Computed properties of YIn3Ge4O14 (R-3m)

This crystal was derived from In2Ge2O7 (Fd-3m) by replacing 25% of the In by Al in an ordered pattern, then replacing Al by Y.

Method
VASP relaxed the cell in HSE06, with PBE PAW potentials (O, Ge_d, Y_sv, In_d), a 520 eV cutoff, Gaussian smearing of 0.02 eV, 25% exact exchange screened at 0.2 1/Å, and energies, forces and stresses corrected to twice the k-points along each axis by r2SCAN's change. A copy was also relaxed with r2SCAN (VASP) and the machine-learned potential MACE-MPA-0.

Computing times, on virtual CPUs of a shared Intel Xeon server
Method | k-points | One run
HSE06 (VASP) | 2×2×2 | 13 min on 16 CPUs
r2SCAN (VASP) | 4×4×4 | 2.7 min on 4 CPUs
MS-PBEl (VASP) | 4×4×4 | 6.1 min on 2 CPUs
LAK (VASP) | 4×4×4 | 8.7 min on 2 CPUs
B3PW91 (VASP) | 2×2×2 | 4.6 min on 16 CPUs
MACE-MPA-0 | n/a | under 1 s on 1 CPU
One run is the wall time to compute the 22-atom cell from scratch, at fixed geometry with those k-points, plus any analysis of its bands, orbitals and charges, which differs between methods. Semilocal runs correct the energies, forces and stresses of HSE06 (VASP) for a coarse k-mesh, and a single run's time leaves them out.

The HSE06 k-mesh is coarse, which can put its gap about 0.1 eV off.

Structure
data_YIn3Ge4O14
_symmetry_space_group_name_H-M 'R-3m'
_symmetry_Int_Tables_number 166
_cell_length_a 6.88
_cell_length_b 6.88
_cell_length_c 17.071
_cell_angle_alpha 90
_cell_angle_beta 90
_cell_angle_gamma 120
loop_
_atom_site_label
_atom_site_fract_x
_atom_site_fract_y
_atom_site_fract_z
O1 0 0 0.1298
O2 0.0619 0.5309 0.1093
O3 0.3959 0.198 0.0251
Ge1 0 0 0.5
Ge2 0 0.5 0
Y1 0 0 0
In1 0 0.5 0.5

Properties
Band gap (eV): HSE06 gives 3.55, r2SCAN gives 2.40
Formation energy (eV/atom): HSE06 gives −1.979, r2SCAN gives −2.135, MACE-MPA-0 gives −2.007
Volume per atom (Å³): HSE06 gives 10.60, r2SCAN gives 10.70, MACE-MPA-0 gives 11.10
Bulk modulus (GPa): MACE-MPA-0 gives 188

In HSE06 the valence edge is mainly O p; the conduction edge is mainly In s and O s.

Stability
At 0 K, MACE-MPA-0 finds a vibration that is very soft or unstable.